Relaxed structures: Mg5ZnO6

In Mg5ZnO6, a fraction x of the Mg atoms was replaced by Cd. Every composition used one cell of 12 atoms with 5 of these sites, and the atoms and the lattice relaxed.

Mg4ZnCdO6 (Cm), relaxed in PBEsol (VASP):
{"group": "Cm", "cell": {"a": 5.757, "b": 9.967, "c": 5.23, "beta": 90.03}, "sites": [["Cd", "2a", 0.3336, 0, 0.4902], ["Mg", "4b", 0.1635, 0.1702, 0.999], ["Mg", "4b", 0.3322, 0.3337, 0.4987], ["O", "2a", 0.1963, 0.5, 0.3742], ["O", "2a", 0.333, 0, 0.9196], ["O", "4b", 0.1506, 0.1819, 0.3759], ["O", "4b", 0.3346, 0.3324, 0.878], ["Zn", "2a", 0.1753, 0.5, 0.9948]]}

Mg2ZnCd3O6 (Cm), relaxed in PBEsol (VASP):
{"group": "Cm", "cell": {"a": 5.963, "b": 10.312, "c": 5.422, "beta": 90.12}, "sites": [["Cd", "2a", 0.1748, 0.5, 0.4887], ["Cd", "4b", 0.4952, 0.1708, 0.9972], ["Mg", "4b", 0.1638, 0.1631, 0.4972], ["O", "2a", 0.0297, 0, 0.3676], ["O", "2a", 0.1924, 0.5, 0.9007], ["O", "4b", 0.1529, 0.1528, 0.8599], ["O", "4b", 0.4855, 0.1808, 0.4065], ["Zn", "2a", 0.0084, 0, 0.0033]]}

MgZnCd4O6 (Cm), relaxed in PBEsol (VASP):
{"group": "Cm", "cell": {"a": 6.076, "b": 10.532, "c": 5.481, "beta": 90.07}, "sites": [["Cd", "4b", 0.0051, 0.3374, 0.4915], ["Cd", "4b", 0.1617, 0.1628, 0.994], ["Mg", "2a", 0.4934, 0.5, 0.4994], ["O", "2a", 0.1954, 0.5, 0.359], ["O", "2a", 0.4714, 0.5, 0.8585], ["O", "4b", 0.0125, 0.3462, 0.8981], ["O", "4b", 0.1538, 0.1537, 0.3992], ["Zn", "2a", 0.1737, 0.5, 0.9994]]}

ZnCd5O6 (P31m), relaxed in PBEsol (VASP):
{"group": "P31m", "cell": {"a": 6.166, "c": 5.632}, "sites": [["Cd", "2b", "1/3", "2/3", 0.0053], ["Cd", "3c", 0, 0.6756, 0.5008], ["O", "1a", 0, 0, 0.6535], ["O", "2b", "1/3", "2/3", 0.613], ["O", "3c", 0, 0.6929, 0.1078], ["Zn", "1a", 0, 0, 0.0024]]}
